Tetragonal CdMg3O4 from first principles

CdMg3O4 was modelled from CdZn3O4 (P-4m2; itself made from ZnO by substitution) by replacing Zn by Mg.

Method
We optimised the atoms and lattice with plane-wave PBE in VASP, keeping the symmetry. We then ran the hybrid HSE06@PBE (GPAW) on the result. For comparison we relaxed it with the machine-learned potential PET-OMat-S.

Computing times, on virtual CPUs of a shared server
Method | k-points | One run
PBE (VASP) | 10×10×4 | not given
HSE06@PBE (GPAW) | 6×6×2 | 4.1 min on 4 CPUs
PET-OMat-S | n/a | under 1 s on 1 CPU
One run is the wall time to compute the 8-atom cell from scratch, at fixed geometry with those k-points, plus any analysis of its bands, orbitals and charges, which differs between methods.

Structure
data_CdMg3O4
_symmetry_space_group_name_H-M 'P-4m2'
_symmetry_Int_Tables_number 115
_cell_length_a 3.344
_cell_length_b 3.344
_cell_length_c 9.512
_cell_angle_alpha 90
_cell_angle_beta 90
_cell_angle_gamma 90
loop_
_atom_site_label
_atom_site_fract_x
_atom_site_fract_y
_atom_site_fract_z
O1 0 0.5 0.1162
O2 0.5 0 0.3468
Mg1 0 0 0
Mg2 0.5 0.5 0.2329
Cd1 0 0 0.5

Mg has 4 O at 1.99 to 2.01 Å; Cd has 4 O at 2.22 Å.

Properties
Property | Method and value
Band gap (eV) | PBE gives 1.72, HSE06@PBE gives 3.09
Formation energy (eV/atom) | PBE gives −2.212
Volume per atom (Å³) | PBE gives 13.29, PET-OMat-S gives 13.35
Bulk modulus (GPa) | PET-OMat-S gives 108
Harmonic-mean electron mass (m_e) | PBE gives 0.312

In PBE the gap is direct; the valence edge is mainly O p; the conduction edge is mainly O s, Cd s and O p.

Stability
At 0 K, PET-OMat-S finds no imaginary vibration in a supercell of 32 atoms.